Relaxed structures: Se

A uniaxial stress strained pure Se along [0001]. Positive strain is tensile. The atoms and the rest of the lattice relaxed, so that the only stress is the imposed one.

Se (P3221), -2% uniaxial strain along [0001], relaxed in PBE+D3(BJ) (GPAW):
{"group": "P3_221", "cell": {"a": 4.089, "c": 5.031}, "sites": [["Se", "3a", 0, 0.2494, "1/3"]]}

Se (P3221), -1% uniaxial strain along [0001], relaxed in PBE+D3(BJ) (GPAW):
{"group": "P3_221", "cell": {"a": 4.065, "c": 5.082}, "sites": [["Se", "3a", 0, 0.2495, "1/3"]]}

Se (P3221), +1% uniaxial strain along [0001], relaxed in PBE+D3(BJ) (GPAW):
{"group": "P3_221", "cell": {"a": 4.018, "c": 5.185}, "sites": [["Se", "3a", 0, 0.2494, "1/3"]]}

Se (P3221), +2% uniaxial strain along [0001], relaxed in PBE+D3(BJ) (GPAW):
{"group": "P3_221", "cell": {"a": 3.996, "c": 5.236}, "sites": [["Se", "3a", 0, 0.2492, "1/3"]]}

Se (P3221), +2% uniaxial strain along [0001], other dimensions held, relaxed in PBE+D3(BJ) (GPAW):
{"group": "P3_221", "cell": {"a": 4.044, "c": 5.236}, "sites": [["Se", "3a", 0, 0.2454, "1/3"]]}
